Crystal record: TlCdRhCl6 (P312)

The starting structure is a calculated one from the Alexandria database (agm005097709).

The geometry is from HSE06 (our DFT code, 420 eV cutoff) under symmetry constraints. Values from r2SCAN (our DFT code) and the hybrid HISS+SOC (our DFT code) follow a separate relaxation.

Computing times, on virtual CPUs of a shared AMD EPYC server
Method | k-points | One run
HSE06 (our DFT code) | 5×5×4 | 57 s on 4 CPUs
r2SCAN (our DFT code) | 5×5×4 | 58 s on 1 CPU
SCAN+rVV10 (VASP) | 5×5×4 | not given
mBJ (VASP) | 5×5×4 | not given
HISS+SOC (our DFT code) | 3×3×3 | 2.5 min on 8 CPUs
G0W0@PBEsol (VASP) | 3×3×2 | not given
evGW0@PBEsol (VASP) | 3×3×2 | not given
PBEsol+DMFT (w2dynamics) | 6×6×6 | not given
One run is the wall time to compute the 9-atom cell from scratch, at fixed geometry with those k-points, plus any analysis of its bands, orbitals and charges, which differs between methods. Semilocal runs correct the energies, forces and stresses of HISS+SOC (our DFT code) for a coarse k-mesh, and a single run's time leaves them out. DMFT's k-points and times are for primitive cells, which can have fewer atoms, and one run covers its bands and all the iterations of its loop.

HISS is a doubly range-separated hybrid on PBE, with exact exchange only at middle range.

The crystal is trigonal (P312). Its primitive cell in POSCAR format:
TlCdRhCl6
1.0
3.2726 0 5.6683
-6.5452 0 0
0 -7.1067 0
Cl Rh Cd Tl
6 1 1 1
Direct
0.3827 0.0348 0.6915
0.9652 0.3479 0.6915
0.6521 0.6173 0.6915
0.9652 0.6173 0.3085
0.6521 0.0348 0.3085
0.3827 0.3479 0.3085
0.6667 0.3333 0.5
0.3333 0.6667 0.5
0 0 0

Tl has 6 Cl at 3.25 Å; Cd has 6 Cl at 2.64 Å; Rh has 6 Cl at 2.34 Å.

Property | HSE06 | r2SCAN | HISS+SOC
Band gap (eV) | 3.28 | 1.96 | 3.87
Formation energy (eV/atom) | −1.059 | −1.111 | n/a
Volume per atom (Å³) | 29.30 | 28.53 | 28.75
Bulk modulus (GPa) | n/a | n/a | 21
Harmonic-mean electron mass (m_e) | n/a | 1.303 | 0.986
Harmonic-mean hole mass (m_e) | n/a | n/a | 3.34

In HSE06 the gap is indirect. In VASP, PBEsol gives a harmonic-mean hole mass of 2.57 m_e (while in our DFT code it gives 2.87 m_e). The self-consistent evGW0@PBEsol in the program VASP gives a band gap of 3.64 eV. mBJ in the program VASP disagrees on the harmonic-mean electron mass, giving 2.417 m_e. Local-orbital optB88-vdW in the program CP2K disagrees on the harmonic-mean hole mass, giving 1.92 m_e. Dynamical mean-field theory (PBEsol+DMFT in w2dynamics; U = 4.5 eV and J = 0.67 eV on Rh d; a static U of 4 eV on Cl p) describes the paramagnet at 600 K. Such results depend on U and J, and a gap is typically 0.6 eV off. The paramagnet is an insulator, whose states are 67% Rh d just below the gap and 55% just above. It has a gap of about 2.2 eV and no large unscreened d moment.

At 0 K, HSE06 finds no imaginary vibration at the zone centre.